Relaxed structures: NpAlGa

The Al and Ga atoms of NpAlGa were arranged in different patterns on the sites that they share. All patterns used one cell of 12 atoms with 8 of these sites, and the atoms and the lattice relaxed.

NpAlGa (P6/mmm), P6/mmm order with 20% unlike pairs, spin-polarized, relaxed in PBEsol:
{"group": "P6/mmm", "cell": {"a": 4.739, "c": 11.095}, "sites": [["Al", "4h", "1/3", "2/3", 0.127], ["Ga", "4h", "1/3", "2/3", 0.3766], ["Np", "1a", 0, 0, 0], ["Np", "1b", 0, 0, 0.5], ["Np", "2e", 0, 0, 0.2605]]}

NpAlGa (P6/mmm), P6/mmm order with 20% unlike pairs, spin-polarized, relaxed in LDA (doubtful):
{"group": "P6/mmm", "cell": {"a": 4.664, "c": 10.971}, "sites": [["Al", "4h", "1/3", "2/3", 0.1328], ["Ga", "4h", "1/3", "2/3", 0.3816], ["Np", "1a", 0, 0, 0], ["Np", "1b", 0, 0, 0.5], ["Np", "2e", 0, 0, 0.278]]}

NpAlGa (P63/mmc), spin-polarized, relaxed in PBEsol:
{"group": "P6_3/mmc", "cell": {"a": 4.738, "c": 5.511}, "sites": [["Al", "2c", "1/3", "2/3", 0.25], ["Ga", "2d", "1/3", "2/3", 0.75], ["Np", "2a", 0, 0, 0]]}

NpAlGa (P63/mmc), spin-polarized, relaxed in LDA:
{"group": "P6_3/mmc", "cell": {"a": 4.69, "c": 5.408}, "sites": [["Al", "2d", "1/3", "2/3", 0.75], ["Ga", "2c", "1/3", "2/3", 0.25], ["Np", "2a", 0, 0, 0]]}

NpAlGa (P6/mmm), P6/mmm order with 40% unlike pairs, spin-polarized, relaxed in PBEsol:
{"group": "P6/mmm", "cell": {"a": 4.753, "c": 5.511}, "sites": [["Al", "2d", "1/3", "2/3", 0.5], ["Ga", "2c", "1/3", "2/3", 0], ["Np", "2e", 0, 0, 0.2468]]}

NpAlGa (P6/mmm), P6/mmm order with 40% unlike pairs, spin-polarized, relaxed in LDA:
{"group": "P6/mmm", "cell": {"a": 4.703, "c": 5.405}, "sites": [["Al", "2c", "1/3", "2/3", 0], ["Ga", "2d", "1/3", "2/3", 0.5], ["Np", "2e", 0, 0, 0.2538]]}
